Relaxed structures from a DFT study of interstitial C in AlSb (F-43m)

They can include metastable forms and reference structures, such as a clean host or a free molecule. Learned potentials proposed many of the starting structures, and made any amorphous part.

A periodic cell (Al27CSb27, charge +2), relaxed in r2SCAN+rVV10:
55
Lattice="9.2372 0 -9.2372 0 9.2372 -9.2372 9.2372 9.2372 0" pbc="T T T"
Al 15.384 15.398 -18.409
C 10.781 10.775 -17.963
Sb 13.682 13.719 -17.077
Sb 17.071 17.08 -17.018
Sb 10.754 10.74 -15.913
Sb 16.881 13.898 -13.968
Sb 13.899 16.91 -13.963
Sb 10.733 7.609 -13.754
Sb 7.635 10.754 -13.754
Sb 13.924 10.864 -13.786
Sb 10.865 13.972 -13.72
Al 15.406 15.422 -12.359
Al 9.254 9.252 -12.254
Al 12.334 12.333 -12.213
Sb 10.695 4.617 -10.832
Sb 7.69 7.69 -10.779
Sb 4.603 10.703 -10.832
Sb 16.91 10.841 -10.848
Sb 13.911 13.899 -10.758
Sb 10.856 16.93 -10.832
Sb 13.859 7.685 -10.74
Sb 10.788 10.783 -10.732
Sb 7.671 13.859 -10.725
Al 6.169 9.251 -9.253
Al 9.254 6.182 -9.242
Al 12.324 9.233 -9.213
Al 9.228 12.317 -9.217
Al 15.38 12.295 -9.228
Al 12.297 15.369 -9.237
Sb 7.702 4.619 -7.739
Sb 4.648 7.657 -7.741
Sb 10.771 7.706 -7.694
Sb 7.686 10.772 -7.704
Sb 13.851 10.784 -7.686
Sb 10.774 13.852 -7.694
Al 6.109 12.357 -6.268
Al 6.208 0.023 -6.212
Al 6.157 6.121 -6.171
Al 12.33 6.132 -6.232
Al 9.229 9.244 -6.168
Al 12.302 12.311 -6.155
Al 9.23 15.435 -6.224
Al 8.982 3.391 -5.793
Al 3.37 8.925 -5.838
Sb 7.689 7.681 -4.658
Sb 4.62 4.602 -4.628
Sb 10.758 10.779 -4.635
Al 12.348 9.209 -3.195
Al 9.182 12.367 -3.193
Al 6.184 9.157 -3.05
Al 6.109 3.106 -3.014
Al 3.132 6.095 -3.02
Al 9.162 6.205 -3.005
Al 2.845 2.832 -0.186
Al 0.22 0.214 -0.13

A periodic cell (Al27CSb27), relaxed in r2SCAN+rVV10:
55
Lattice="9.2372 0 -9.2372 0 9.2372 -9.2372 9.2372 9.2372 0" pbc="T T T"
Al 9.495 9.471 -18.045
Sb 14.148 14.214 -17.01
Sb 17.022 17.049 -16.875
Sb 11.989 11.839 -16.573
C 10.388 10.385 -16.523
Al 11.696 9.149 -15.603
Al 9.298 11.767 -15.523
Al 15.386 12.38 -15.463
Al 18.389 15.324 -15.372
Al 15.292 18.399 -15.365
Sb 13.603 10.803 -14.112
Sb 10.574 13.788 -13.974
Sb 10.632 7.605 -13.753
Sb 7.64 10.66 -13.833
Sb 16.911 13.791 -13.782
Sb 13.758 16.833 -13.845
Al 12.186 12.352 -12.413
Al 15.335 15.345 -12.284
Al 9.111 9.149 -12.203
Sb 4.828 10.674 -10.984
Sb 13.833 7.801 -10.869
Sb 10.711 10.771 -10.813
Sb 13.773 13.784 -10.803
Sb 7.714 13.912 -10.805
Sb 10.85 4.541 -10.713
Sb 7.646 7.554 -10.656
Sb 16.994 10.724 -10.683
Sb 10.741 17.064 -10.65
Al 3.768 12.591 -9.606
Al 12.273 9.262 -9.265
Al 9.2 12.318 -9.256
Al 15.372 12.298 -9.258
Al 12.273 15.37 -9.276
Al 9.246 6.028 -9.152
Al 6.111 9.177 -9.187
Sb 4.436 7.737 -7.677
Sb 10.765 7.684 -7.724
Sb 7.663 10.768 -7.716
Sb 13.83 10.753 -7.702
Sb 10.732 13.848 -7.701
Sb 7.738 4.441 -7.628
Al 6.123 6.14 -6.206
Al 12.242 6.066 -6.2
Al 9.217 9.223 -6.183
Al 12.281 12.294 -6.181
Sb 4.585 4.615 -4.653
Sb 7.662 7.695 -4.659
Sb 10.758 10.755 -4.632
Al 6.247 3.138 -3.186
Al 6.161 9.309 -3.18
Al 3.085 6.138 -3.07
Al 9.253 6.23 -3.058
Al 12.274 9.207 -3.086
Al 0.022 3.018 -3.02
Al 6.366 6.458 -0.144

A periodic cell (Al27CSb27, atomic moments summing to 0.9 μB), relaxed in r2SCAN+rVV10:
55
Lattice="9.2372 0 -9.2372 0 9.2372 -9.2372 9.2372 9.2372 0" pbc="T T T"
Al 12.287 12.309 -18.444
Sb 10.771 10.721 -16.939
Sb 13.912 13.747 -16.949
Sb 16.934 16.874 -16.934
Al 9.267 12.309 -15.422
Al 12.541 15.146 -15.174
Sb 10.77 7.651 -13.858
Sb 13.858 10.716 -13.856
Sb 16.932 13.762 -13.909
C 13.856 15.673 -13.858
Sb 13.77 17.744 -13.941
Sb 7.774 10.82 -13.822
Sb 10.767 13.747 -13.801
Al 15.168 15.172 -12.54
Al 9.177 9.123 -12.309
Al 12.275 12.173 -12.272
Al 6.163 12.315 -12.31
Al 18.435 12.328 -12.291
Al 9.239 15.338 -12.326
Sb 7.539 7.53 -10.935
Sb 10.759 4.611 -10.756
Sb 13.861 7.654 -10.77
Sb 16.943 10.73 -10.773
Sb 7.727 13.814 -10.751
Sb 13.8 13.759 -10.775
Sb 10.78 16.874 -10.777
Sb 10.746 10.615 -10.741
Sb 4.654 10.82 -10.696
Al 6.166 9.122 -9.295
Al 15.426 12.326 -9.279
Al 9.242 6.203 -9.233
Al 12.323 9.129 -9.168
Al 9.241 12.213 -9.234
Al 6.15 15.337 -9.239
Al 12.326 15.336 -9.234
Al 9.237 18.408 -9.239
Sb 13.838 10.836 -7.782
Sb 7.72 4.609 -7.716
Sb 4.617 7.65 -7.703
Sb 7.737 10.616 -7.727
Sb 10.755 13.811 -7.717
Sb 10.944 7.537 -7.532
Al 6.34 0.234 -6.342
Al 3.082 3.075 -6.157
Al 6.172 6.121 -6.165
Al 9.31 9.129 -6.151
Al 3.078 9.185 -6.159
Al 6.204 12.174 -6.201
Al 9.237 15.336 -6.147
Sb 4.622 4.602 -4.616
Sb 7.707 7.654 -4.614
Sb 10.698 10.836 -4.636
Al 3.071 6.121 -3.068
Al 6.164 9.189 -3.075
Al 2.899 0.234 -2.894

A periodic cell (Al27CSb27, charge -2), relaxed in r2SCAN+rVV10:
55
Lattice="9.2372 0 -9.2372 0 9.2372 -9.2372 9.2372 9.2372 0" pbc="T T T"
Al 15.342 15.352 -18.378
C 11.325 10.331 -17.476
Sb 17.041 16.968 -17.076
Sb 13.705 13.71 -16.978
Sb 9.683 10.565 -15.9
Al 6.328 9.275 -15.459
Al 15.362 12.319 -15.403
Sb 10.886 7.753 -13.995
Sb 13.765 10.712 -13.992
Sb 13.958 16.935 -13.959
Sb 16.97 13.842 -13.903
Sb 7.507 10.888 -13.664
Sb 10.806 14.026 -13.728
Al 9.291 9.278 -12.479
Al 12.326 12.286 -12.384
Al 15.437 15.38 -12.359
Al 12.401 18.42 -12.386
Al 9.237 3.082 -12.301
Al 12.202 6.13 -12.291
Al 15.382 9.275 -12.307
Sb 7.796 7.696 -10.875
Sb 13.854 7.655 -10.79
Sb 10.782 10.777 -10.819
Sb 13.927 13.783 -10.831
Sb 10.872 16.927 -10.797
Sb 4.577 10.725 -10.729
Sb 17.074 10.713 -10.698
Sb 7.671 13.886 -10.733
Sb 10.807 4.48 -10.647
Al 9.261 6.16 -9.257
Al 6.235 9.187 -9.312
Al 12.35 9.246 -9.272
Al 9.258 12.322 -9.256
Al 12.401 15.341 -9.296
Al 6.246 3.042 -9.234
Al 0.536 9.446 -9.136
Al 2.873 11.873 -9.05
Sb 4.648 7.708 -7.768
Sb 7.574 4.796 -7.715
Sb 10.793 7.721 -7.712
Sb 7.697 10.783 -7.725
Sb 13.898 10.776 -7.703
Sb 10.811 13.863 -7.721
Al 2.957 9.448 -6.682
Al 3.105 3.081 -6.17
Al 0.009 6.198 -6.191
Al 12.337 6.159 -6.181
Al 9.25 9.264 -6.166
Al 6.073 6.252 -6.12
Al 8.921 3.555 -5.835
Sb 4.574 4.656 -4.587
Sb 7.698 7.736 -4.606
Sb 10.811 10.777 -4.613
Al 9.21 6.247 -2.984
Al 5.996 3.152 -2.919

A periodic cell (Al27CSb27, charge -1, atomic moments summing to 0.4 μB), relaxed in r2SCAN+rVV10:
55
Lattice="9.2372 0 -9.2372 0 9.2372 -9.2372 9.2372 9.2372 0" pbc="T T T"
Al 15.391 15.437 -18.388
Al 12.099 11.897 -18.27
C 11.244 10.374 -17.398
Sb 13.753 13.744 -16.993
Sb 17.1 17.066 -16.995
Sb 9.719 10.591 -15.807
Al 6.252 9.278 -15.404
Sb 10.914 7.756 -13.967
Sb 13.782 10.704 -14.02
Sb 16.98 13.847 -13.913
Sb 13.927 16.898 -13.942
Sb 10.776 13.95 -13.791
Sb 7.465 10.882 -13.605
Al 9.293 9.27 -12.46
Al 12.314 12.25 -12.409
Al 15.442 15.365 -12.361
Al 12.404 18.433 -12.39
Al 9.252 3.093 -12.312
Al 12.247 6.13 -12.278
Al 15.399 9.274 -12.329
Sb 7.793 7.687 -10.88
Sb 13.91 13.756 -10.871
Sb 13.871 7.687 -10.792
Sb 10.78 10.773 -10.809
Sb 10.894 16.898 -10.825
Sb 10.813 4.489 -10.653
Sb 4.56 10.725 -10.704
Sb 17.086 10.72 -10.714
Sb 7.692 13.913 -10.709
Al 9.27 6.163 -9.264
Al 6.251 9.195 -9.319
Al 12.343 9.244 -9.265
Al 15.454 12.261 -9.266
Al 12.405 15.307 -9.313
Al 0.552 9.422 -9.191
Al 9.263 12.322 -9.246
Sb 7.526 4.808 -7.775
Sb 4.665 7.681 -7.812
Sb 10.793 7.713 -7.714
Sb 7.708 10.779 -7.726
Sb 13.887 10.777 -7.703
Sb 10.815 13.867 -7.717
Al 2.991 9.38 -6.7
Al 3.102 3.081 -6.166
Al 12.325 6.134 -6.2
Al 0.05 6.206 -6.166
Al 9.259 9.26 -6.172
Al 6.142 12.323 -6.181
Al 6.069 6.254 -6.121
Al 8.752 3.573 -5.832
Sb 4.583 4.648 -4.59
Sb 7.71 7.727 -4.621
Sb 10.811 10.777 -4.616
Al 9.222 6.219 -3.021
Al 5.977 3.186 -2.864

A periodic cell (Al27CSb27, charge +1, atomic moments summing to 0.5 μB), relaxed in r2SCAN+rVV10:
55
Lattice="9.2372 0 -9.2372 0 9.2372 -9.2372 9.2372 9.2372 0" pbc="T T T"
Al 15.416 15.421 -18.417
C 10.794 10.814 -18.035
Sb 13.717 13.739 -17.073
Sb 17.096 17.108 -16.996
Sb 10.72 10.687 -15.995
Sb 16.884 13.892 -13.958
Sb 13.883 16.902 -13.961
Sb 13.921 10.828 -13.773
Sb 10.831 13.926 -13.754
Sb 10.754 7.594 -13.726
Sb 7.62 10.755 -13.718
Al 18.421 12.363 -12.409
Al 15.395 15.409 -12.356
Al 9.247 9.232 -12.245
Al 12.327 12.321 -12.239
Sb 10.704 4.625 -10.823
Sb 7.671 7.685 -10.763
Sb 4.602 10.717 -10.832
Sb 16.912 10.835 -10.83
Sb 13.886 13.888 -10.76
Sb 10.83 16.936 -10.822
Sb 13.869 7.692 -10.744
Sb 10.785 10.781 -10.734
Sb 7.69 13.877 -10.739
Al 9.243 6.171 -9.237
Al 12.327 9.231 -9.213
Al 6.147 9.253 -9.246
Al 9.23 12.325 -9.219
Al 15.386 12.306 -9.232
Al 12.3 15.389 -9.241
Sb 7.706 4.61 -7.715
Sb 4.623 7.682 -7.716
Sb 10.767 7.701 -7.692
Sb 7.682 10.776 -7.706
Sb 13.859 10.786 -7.684
Sb 10.781 13.864 -7.692
Al 6.209 0.022 -6.189
Al 6.16 6.14 -6.172
Al 12.323 6.111 -6.228
Al 0.002 6.201 -6.201
Al 9.227 9.246 -6.164
Al 6.1 12.34 -6.242
Al 12.307 12.315 -6.151
Al 9.02 3.276 -5.851
Al 3.292 8.98 -5.861
Sb 4.627 4.611 -4.624
Sb 7.693 7.687 -4.637
Sb 10.763 10.78 -4.626
Al 12.348 9.195 -3.18
Al 6.112 3.11 -3.004
Al 3.13 6.093 -3.009
Al 9.206 6.196 -3.033
Al 6.194 9.188 -3.045
Al 0.24 0.242 -0.173
Al 2.862 2.865 -0.204

A periodic cell (Al27CSb27, charge +1, atomic moments summing to 0.5 μB), relaxed in r2SCAN+rVV10:
55
Lattice="9.2372 0 -9.2372 0 9.2372 -9.2372 9.2372 9.2372 0" pbc="T T T"
Al 15.404 15.405 -18.463
Al 9.24 9.293 -18.399
Sb 10.624 10.966 -16.852
Sb 13.858 13.869 -16.934
Sb 16.929 16.953 -16.917
Al 9.241 6.173 -15.394
Al 6.16 9.232 -15.372
Al 12.304 9.28 -15.446
Al 15.386 12.319 -15.4
Al 12.332 15.386 -15.38
Sb 10.791 7.733 -13.895
Sb 13.844 10.778 -13.871
Sb 16.927 13.865 -13.876
Sb 7.634 10.782 -13.799
Sb 10.821 13.921 -13.757
Sb 13.825 16.965 -13.84
Al 9.268 9.281 -12.357
Al 15.389 15.404 -12.359
Al 3.087 9.262 -12.251
Al 12.3 12.269 -12.312
Al 6.134 12.296 -12.205
Al 9.299 15.459 -12.194
Sb 10.855 4.592 -10.899
Sb 7.654 7.781 -10.863
Sb 16.957 10.69 -10.865
Sb 13.837 7.683 -10.764
Sb 13.796 13.914 -10.814
Sb 4.609 10.758 -10.663
Sb 10.772 10.774 -10.742
Sb 7.716 13.871 -10.747
Sb 10.834 16.989 -10.645
Al 9.422 6.324 -9.534
Al 15.175 12.061 -9.47
Al 12.277 3.104 -9.194
Al 6.163 9.203 -9.156
Al 12.275 9.188 -9.22
Al 9.247 12.334 -9.209
Al 3.138 6.197 -9.123
Sb 7.731 4.526 -8.564
Sb 10.742 7.658 -7.666
Sb 13.808 10.731 -7.669
Sb 7.71 10.789 -7.681
Sb 10.792 13.866 -7.671
Sb 4.768 7.598 -7.546
C 7.728 4.701 -6.518
Al 3.071 3.086 -6.136
Al 9.226 9.244 -6.143
Al 9.015 3.326 -5.933
Al 6.371 5.968 -5.921
Sb 4.623 4.559 -4.564
Sb 10.793 10.757 -4.609
Sb 7.762 7.73 -4.53
Al 3.112 6.19 -3.15
Al 6.098 9.196 -3.108
Al 9.224 12.311 -3.129

A periodic cell (Al27CSb27, atomic moments summing to 0.9 μB), relaxed in r2SCAN+rVV10:
55
Lattice="9.2372 0 -9.2372 0 9.2372 -9.2372 9.2372 9.2372 0" pbc="T T T"
Al 15.389 15.398 -18.463
Sb 10.606 10.923 -16.863
Sb 13.837 13.854 -16.934
Sb 16.905 16.942 -16.903
Al 15.378 12.322 -15.379
Al 12.253 15.315 -15.374
Al 18.464 15.395 -15.388
Al 15.309 18.358 -15.306
Sb 10.787 7.754 -13.921
Sb 10.611 13.796 -13.912
Sb 7.559 10.716 -13.786
Sb 13.836 10.8 -13.839
Sb 16.932 13.855 -13.837
Sb 13.778 16.819 -13.769
Al 9.268 9.302 -12.367
Al 9.217 3.099 -12.254
Al 12.297 12.359 -12.293
Al 12.266 18.423 -12.261
Al 6.071 12.264 -12.214
Al 15.38 15.313 -12.243
Sb 11.076 4.675 -11.079
Sb 7.68 7.774 -10.866
Sb 13.919 7.753 -10.79
Sb 10.767 10.806 -10.757
Sb 7.666 13.847 -10.769
Sb 4.552 10.708 -10.684
Sb 10.714 16.921 -10.717
Sb 16.863 10.913 -10.611
Sb 13.911 13.799 -10.604
Al 9.783 6.635 -9.762
Al 12.382 9.307 -9.261
Al 9.204 0.041 -9.201
Al 12.256 3.099 -9.221
Al 3.076 6.173 -9.203
Al 6.162 9.198 -9.182
Al 9.216 12.336 -9.211
Sb 8.779 4.438 -8.772
Al 6.175 3.242 -8.667
Sb 10.879 7.788 -7.663
Sb 7.684 10.782 -7.682
Sb 10.774 13.847 -7.664
Sb 4.712 7.586 -7.637
Sb 13.796 10.725 -7.553
C 7.258 4.238 -7.248
Al 6.358 5.752 -6.359
Al 8.665 3.24 -6.164
Al 9.184 9.204 -6.152
Al 3.098 9.28 -6.222
Al 12.224 12.271 -6.065
Sb 4.695 4.549 -4.685
Sb 7.636 7.587 -4.712
Sb 10.695 10.713 -4.548
Al 3.307 6.295 -3.31
Al 9.204 6.169 -3.079
Al 6.219 9.279 -3.101

A periodic cell (Al27CSb27, charge -2), relaxed in r2SCAN+rVV10:
55
Lattice="9.2372 0 -9.2372 0 9.2372 -9.2372 9.2372 9.2372 0" pbc="T T T"
Al 9.202 9.246 -18.412
Al 12.239 12.279 -18.353
Sb 16.89 16.811 -17.023
Sb 13.868 13.829 -16.918
Sb 10.673 10.785 -16.802
Al 9.226 6.172 -15.383
Al 6.251 9.212 -15.391
Al 12.254 9.226 -15.305
Al 15.31 12.275 -15.299
Al 9.156 12.323 -15.189
Sb 10.919 13.945 -13.966
Sb 10.715 7.692 -13.764
Sb 16.893 13.867 -13.826
Sb 13.891 16.973 -13.842
Sb 7.54 10.807 -13.68
Sb 13.753 10.783 -13.728
Al 9.212 3.112 -12.267
Al 6.128 6.167 -12.255
Al 12.323 6.173 -12.269
Al 15.36 9.246 -12.253
Al 3.172 9.341 -12.301
Al 9.204 9.294 -12.244
Al 12.153 12.33 -12.207
Sb 8.701 13.672 -11.755
Al 6.252 12.567 -11.707
Sb 10.764 4.629 -10.705
Sb 13.98 7.568 -10.694
Sb 7.66 7.713 -10.703
Sb 16.905 10.805 -10.72
Sb 13.801 13.857 -10.73
Sb 10.901 17.12 -10.707
Sb 4.594 10.788 -10.643
Sb 10.647 10.816 -10.588
C 7.101 13.409 -10.107
Al 6.32 14.998 -9.363
Al 12.352 9.213 -9.288
Al 8.693 12.557 -9.293
Al 6.116 3.098 -9.159
Al 9.204 6.165 -9.166
Al 12.235 15.371 -9.183
Al 6.085 9.192 -9.114
Sb 10.795 7.735 -7.698
Sb 10.639 13.796 -7.734
Sb 7.682 4.617 -7.599
Sb 4.548 7.637 -7.583
Sb 13.845 10.748 -7.644
Sb 7.625 10.784 -7.632
Al 12.426 6.22 -6.236
Al 9.267 9.333 -6.197
Al 3.088 3.131 -6.119
Al 6.142 6.132 -6.027
Sb 7.67 7.876 -4.693
Sb 10.782 10.826 -4.579
Sb 4.689 4.567 -4.426
Al 9.536 6.637 -3.327

A periodic cell (Al27CSb27, charge -2), relaxed in r2SCAN+rVV10:
55
Lattice="9.2372 0 -9.2372 0 9.2372 -9.2372 9.2372 9.2372 0" pbc="T T T"
Sb 13.936 13.712 -17.078
Sb 10.718 10.79 -16.933
Sb 16.755 16.995 -16.927
Al 12.202 9.19 -15.394
Al 18.218 15.401 -15.376
Al 9.39 12.42 -15.277
Al 13.333 14.938 -14.791
Sb 16.649 13.589 -14.186
Sb 13.937 10.624 -14.011
Sb 10.636 7.657 -13.87
Sb 7.77 10.844 -13.827
Sb 11.055 13.843 -13.753
Sb 13.702 17.349 -13.784
C 14.711 14.175 -13.527
Al 13.405 12.892 -12.753
Al 18.233 12.403 -12.367
Al 12.233 6.14 -12.345
Al 9.361 15.335 -12.34
Al 9.258 9.276 -12.207
Al 14.909 15.56 -12.189
Sb 11 10.856 -10.954
Sb 7.66 7.551 -10.901
Sb 10.644 4.622 -10.821
Sb 13.775 7.684 -10.8
Sb 4.569 10.798 -10.784
Sb 16.769 10.846 -10.775
Sb 7.743 13.841 -10.815
Sb 10.655 17.016 -10.71
Sb 13.691 13.987 -10.384
Al 6.075 9.059 -9.4
Al 9.309 12.161 -9.4
Al 12.215 3.087 -9.29
Al 9.279 6.265 -9.152
Al 12.137 9.184 -9.229
Al 18.308 9.312 -9.208
Al 6.117 3.159 -9.099
Al 12.038 15.453 -9.027
Sb 7.834 10.441 -7.984
Sb 4.557 7.681 -7.664
Sb 13.74 10.802 -7.72
Sb 7.768 4.638 -7.61
Sb 10.521 13.82 -7.627
Sb 11.041 7.463 -7.515
Al 6.215 11.894 -6.579
Al 9.329 9.05 -6.252
Al 12.206 12.334 -6.161
Al 6.11 0.191 -6.119
Al 6.14 6.14 -6.133
Sb 10.546 10.865 -4.66
Sb 4.556 4.601 -4.629
Sb 7.748 7.631 -4.601
Al 6.143 3.092 -3.093
Al 6.149 9.157 -3.1
Al 2.827 0.207 -3.035
Al 6.14 6.133 -0.089

A periodic cell (Al64CSb64, charge +2), relaxed in r2SCAN+rVV10:
129
Lattice="-12.3163 0 12.3163 0 12.3163 12.3163 -12.3163 12.3163 0" pbc="T T T"
Al -3.045 0.006 3.042
Al -3.09 6.155 3.093
Al -6.138 9.198 3.093
Al -0.246 3.354 3.412
Al -8.966 12.019 3.388
Sb -4.622 4.61 4.626
Sb -7.696 7.676 4.623
Sb -10.816 10.683 4.733
Sb -13.927 13.825 4.732
Al -3.139 3.108 6.243
Al -6.156 6.147 6.171
Al -0.046 6.218 6.245
Al -9.193 9.161 6.237
Al -3.089 9.221 6.163
Al -12.311 12.317 6.237
Al -6.112 12.257 6.223
Al -9.23 15.402 6.24
Sb -7.702 4.605 7.691
Sb -10.804 7.663 7.718
Sb -4.622 7.688 7.707
Sb -13.867 10.759 7.721
Sb -7.687 10.754 7.745
Sb -16.964 13.837 7.728
Sb -10.769 13.859 7.742
Sb -13.876 16.946 7.75
Al -6.168 3.088 9.246
Al -9.219 6.144 9.238
Al -0.027 9.238 9.244
Al -3.078 12.277 9.232
Al -12.315 9.229 9.257
Al -6.139 9.208 9.276
Al -15.4 12.313 9.254
Al -9.228 12.304 9.27
Al -12.324 15.402 9.27
Al -6.15 15.391 9.263
Al -15.425 18.487 9.284
Al -9.237 18.474 9.261
Sb -10.844 4.635 10.712
Sb -20.004 13.789 10.718
Sb -13.864 7.684 10.777
Sb -7.706 7.679 10.794
Sb -16.94 10.762 10.779
Sb -10.78 10.771 10.788
Sb -4.606 10.774 10.796
Sb -13.86 13.849 10.786
Sb -7.692 13.854 10.791
Sb -16.96 16.928 10.803
Sb -10.774 16.937 10.793
Sb -13.857 20.025 10.798
Al -9.464 2.85 12.125
Al -12.092 0.21 12.151
Al -12.303 6.173 12.318
Al -15.397 9.227 12.319
Al -9.235 9.236 12.32
Al -18.459 12.323 12.311
Al -12.321 12.31 12.325
Al -6.154 12.31 12.322
Al -15.398 15.394 12.317
Al -9.239 15.389 12.325
Al -3.095 15.374 12.32
Al -18.546 18.414 12.345
Al -12.323 18.472 12.322
Al -6.156 18.462 12.319
Al -9.25 21.522 12.313
Al -15.329 21.619 12.343
C -23.091 13.857 12.784
Sb -13.867 4.628 13.834
Sb -19.98 10.731 13.83
Sb -20.193 16.767 13.772
Sb -16.937 20.019 13.826
Sb -13.686 23.259 13.799
Sb -16.931 7.681 13.855
Sb -10.778 7.702 13.861
Sb -13.865 10.766 13.855
Sb -7.693 10.771 13.856
Sb -16.936 13.852 13.855
Sb -10.78 13.851 13.856
Sb -4.622 13.854 13.866
Sb -13.864 16.934 13.855
Sb -7.695 16.93 13.856
Sb -10.778 20.006 13.863
Sb -23.096 13.837 14.822
Al -9.228 6.135 15.345
Al -18.506 15.411 15.328
Al -12.323 9.238 15.397
Al -15.399 12.308 15.389
Al -9.238 12.31 15.387
Al -12.324 15.39 15.385
Al -6.165 15.393 15.402
Al -15.41 18.483 15.372
Al -9.237 18.461 15.395
Al -18.461 21.551 15.382
Al -12.323 21.572 15.353
Sb -13.86 7.696 16.935
Sb -16.932 10.765 16.93
Sb -10.781 10.776 16.924
Sb -13.863 13.847 16.92
Sb -7.704 13.852 16.927
Sb -16.972 16.937 16.892
Sb -10.781 16.927 16.922
Sb -20.008 19.988 16.899
Sb -13.865 20.036 16.897
Sb -16.902 23.097 16.901
Sb -19.941 13.901 17.024
Sb -23.042 17.037 17.06
Al -9.24 9.218 18.43
Al -6.139 12.319 18.438
Al -15.423 15.394 18.417
Al -12.324 18.486 18.428
Al -12.321 12.313 18.461
Al -9.244 15.391 18.463
Al -18.473 18.478 18.464
Al -15.391 21.559 18.462
Sb -13.898 16.959 19.935
Sb -19.983 23.057 19.944
Sb -13.857 10.768 19.996
Sb -16.916 13.877 20.027
Sb -10.785 13.854 19.996
Sb -19.987 16.953 20.044
Sb -23.065 20.041 20.044
Sb -16.931 20.017 20
Al -9.21 12.282 21.466
Al -12.361 15.426 21.467
Al -15.396 18.473 21.536
Al -18.474 21.553 21.541
Sb -13.878 13.902 23.034
Sb -23.032 23.068 23.035
Sb -16.919 16.938 23.095
Sb -19.998 20.013 23.095

A periodic cell (Al64CSb64, atomic moments summing to 0.9 μB), relaxed in r2SCAN+rVV10:
129
Lattice="-12.3163 0 12.3163 0 12.3163 12.3163 -12.3163 12.3163 0" pbc="T T T"
Al -9.228 9.229 0.002
Al -6.14 3.16 3.019
Al -3.084 0.003 3.08
Al -0.006 3.08 3.073
Al -9.244 6.173 3.069
Al -9.241 12.313 3.076
Sb -4.602 4.66 4.601
Sb -7.7 7.705 4.612
Sb -10.785 10.775 4.612
Sb -13.859 13.863 4.617
Al -5.986 0.273 5.979
Al -3.031 3.147 6.141
Al -0.006 6.146 6.149
Al -9.24 3.125 6.155
Al -12.326 6.173 6.153
Al -6.152 6.175 6.153
Al -15.396 9.23 6.168
Al -9.241 9.24 6.155
Al -12.322 12.314 6.154
Al -6.155 12.308 6.154
Al -9.237 15.389 6.16
Sb -7.698 4.647 7.699
Sb -10.782 7.705 7.696
Sb -4.611 7.706 7.7
Sb -13.864 10.78 7.696
Sb -7.697 10.775 7.697
Sb -10.78 13.844 7.695
Sb -16.857 13.96 7.71
Sb -13.834 16.952 7.715
Al -6.155 3.123 9.24
Al -15.398 6.157 9.243
Al -9.244 6.175 9.244
Al -3.07 6.17 9.242
Al -12.324 9.24 9.237
Al -6.154 9.24 9.24
Al -0.003 9.23 9.226
Al -15.452 12.272 9.231
Al -9.24 12.307 9.239
Al -3.076 12.316 9.239
Al -12.346 15.348 9.241
Al -6.162 15.39 9.235
Al -12.376 3.161 9.256
Al -9.278 18.402 9.277
Al -9.417 0.276 9.414
Sb -17.121 10.693 10.594
Sb -10.794 4.66 10.795
Sb -13.879 7.718 10.774
Sb -7.696 7.705 10.782
Sb -10.781 10.774 10.78
Sb -4.612 10.776 10.783
Sb -13.894 13.806 10.774
Sb -7.696 13.845 10.778
Sb -10.809 16.857 10.808
Sb -16.921 16.952 10.79
Sb -13.845 20.018 10.788
Sb -20.001 13.962 10.858
Al -15.473 9.28 12.241
Al -12.315 0.003 12.313
Al -15.393 3.082 12.319
Al -18.468 6.155 12.314
Al -12.333 6.203 12.333
Al -6.154 6.171 12.325
Al -9.236 9.241 12.324
Al -18.48 12.273 12.263
Al -12.328 12.3 12.33
Al -6.155 12.315 12.32
Al -9.242 15.348 12.345
Al -15.399 15.375 12.314
Al -12.319 18.452 12.318
Al -15.388 21.554 12.322
Al -9.256 3.147 12.367
Sb -16.939 7.717 13.834
Sb -20.016 10.78 13.85
Sb -16.937 13.807 13.822
Sb -7.718 16.962 13.825
Sb -10.791 20.019 13.845
Sb -13.858 4.633 13.855
Sb -10.775 7.719 13.877
Sb -13.856 10.739 13.855
Sb -7.698 10.783 13.863
Sb -10.773 13.806 13.895
Sb -23.094 13.861 13.855
Sb -4.619 13.866 13.856
Sb -13.857 16.913 13.856
Sb -19.997 16.953 13.878
Sb -16.923 20.02 13.866
Sb -13.858 23.108 13.855
Al -9.246 6.148 15.389
Al -15.38 6.202 15.38
Al -18.475 9.24 15.389
Al -6.17 9.229 15.393
Al -15.38 12.3 15.382
Al -18.47 15.351 15.367
Al -12.314 15.376 15.399
Al -15.394 18.454 15.393
Al -12.325 21.555 15.387
Al -12.24 9.282 15.472
Al -9.229 12.275 15.457
Sb -7.705 13.975 16.845
Sb -13.834 7.718 16.937
Sb -16.929 10.775 16.929
Sb -20.017 13.847 16.933
Sb -13.818 13.806 16.939
Sb -23.095 16.925 16.932
Sb -16.903 16.859 16.904
Sb -10.791 16.954 16.922
Sb -19.97 19.935 16.897
Sb -13.868 20.02 16.922
Sb -16.939 23.083 16.936
Sb -10.588 10.686 17.123
Al -18.435 18.402 18.435
Al -15.387 9.241 18.475
Al -12.255 12.276 18.483
Al -15.367 15.35 18.47
Al -21.333 21.314 18.697
Sb -20.087 23.92 19.944
Sb -13.848 10.783 20.015
Sb -16.935 13.848 20.016
Sb -10.867 13.976 20.007
Sb -20.016 16.931 20.013
Sb -13.887 16.962 19.995
Sb -16.907 19.945 19.971
C -20.014 21.841 20.015
Sb -23.133 19.935 20.059
Al -18.696 21.341 21.335
Sb -13.856 13.864 23.092
Sb -16.935 16.928 23.091
Sb -20.06 19.944 23.123
Sb -23.09 23.084 23.09
